Crystal record: GeSi6C6Sn (R3m)

The starting structure is that of SiC (R3m), with 1/7 of the C replaced by Ge and 1/7 of the Si replaced by Sn in one ordered arrangement.

Method
We optimised the atoms and lattice with plane-wave PBE, keeping the symmetry. For comparison we relaxed it with the machine-learned potential MACE-MPA-0.

Computing times, on virtual CPUs of a shared Intel Xeon (Granite Rapids) server
Method | k-points | One run
PBE | 11×11×11 | 3.2 min on 2 CPUs
r2SCAN | 11×11×11 | 6.1 min on 1 CPU
MACE-MPA-0 | n/a | under 1 s on 1 CPU
One run is the wall time to compute the 14-atom cell from scratch, at fixed geometry with those k-points, plus any analysis of its bands, orbitals and charges, which differs between methods.

The density of states is a broadened average over interpolated bands, and can be 20% or more from the value at the Fermi level itself. PBE: This metal's shear constants change too much with the k-mesh or smearing to give. The formation energy's elemental references include diamond-cubic C.

Structure
The crystal is trigonal (R3m). Its primitive cell in POSCAR format:
GeSi6C6Sn
1.0
-1.6125 2.793 0
-3.2251 0 0
1.6125 -0.931 19.3545
C Si Ge Sn
6 6 1 1
Direct
0.1554 0.1554 0.4663
0.3917 0.3917 0.175
0.5309 0.5309 0.5928
0.6818 0.6818 0.0453
0.768 0.768 0.3041
0.9718 0.9718 0.9154
0.1872 0.1872 0.5616
0.2958 0.2958 0.8873
0.4245 0.4245 0.2734
0.5635 0.5635 0.6905
0.7145 0.7145 0.1436
0.005 0.005 0.0149
0.2538 0.2538 0.7613
0.8061 0.8061 0.4184

Properties
Formation energy (eV/atom): PBE gives 0.160, MACE-MPA-0 gives 0.094
Volume per atom (Å³): PBE gives 12.45, MACE-MPA-0 gives 12.42
Bulk modulus (GPa): PBE gives 162, MACE-MPA-0 gives 158
Density of states within 0.4 eV of E_F (states/eV per atom): PBE gives 0.13
Highest phonon at Γ (cm⁻¹): PBE gives 855, MACE-MPA-0 gives 813

It has no band gap in PBE.

Stability
At 0 K, MACE-MPA-0 finds it unstable, with imaginary vibration in a supercell of 56 atoms (down to 107i cm⁻¹). In PBE it is unstable against its elements.